Relaxed structures: SrIn2S4

In SrIn2S4, a fraction x of the In atoms was replaced by Al. Every composition used one cell of 14 atoms with 4 of these sites, and the atoms and the lattice relaxed.

SrAl2S4 (Cccm), relaxed in PBE (VASP):
{"group": "Cccm", "cell": {"a": 5.962, "b": 10.617, "c": 10.652}, "sites": [["Al", "8l", 0.001, 0.2392, 0.5], ["S", "8k", 0.25, 0.25, 0.3384], ["S", "8l", 0.2329, 0.4111, 0], ["Sr", "4b", 0, 0.5, 0.25]]}
